Relaxed structures: DyAg2In

Films of DyAg2In with (110) faces were cut to different thicknesses. Each has the bulk's composition, and bare surfaces. The in-plane lattice was held at the bulk's, and all atoms relaxed.

DyAg2In (Fm-3m), spin-polarized, relaxed in rMS-RPBEl (VASP):
{"group": "Fm-3m", "cell": {"a": 6.992}, "sites": [["Ag", "8c", 0.25, 0.25, 0.25], ["Dy", "4a", 0, 0, 0], ["In", "4b", 0, 0, 0.5]]}

The (110) surface of DyAg2In (Fm-3m), 4.9 Å film, spin-polarized, relaxed in PBEsol (our DFT code):
8
Lattice="4.8805 0 0 0 6.902 0 0 0 15.4402" pbc="T T F"
Dy 2.44 3.451 6.421
Ag 0 1.474 6.46
Ag 0 5.428 6.46
In 2.44 0 6.823
In 0 3.451 8.617
Dy 0 0 9.02
Ag 2.44 1.977 8.98
Ag 2.44 4.925 8.98

The (110) surface of DyAg2In (Fm-3m), 4.9 Å film, spin-polarized, relaxed in r2SCAN (VASP):
8
Lattice="4.9335 0 0 0 6.977 0 0 0 15.4402" pbc="T T F"
Ag 0 1.492 6.423
Dy 2.467 3.489 6.444
Ag 0 5.485 6.423
In 2.467 0 6.798
In 0 3.489 8.642
Dy 0 0 8.996
Ag 2.467 1.997 9.018
Ag 2.467 4.98 9.018
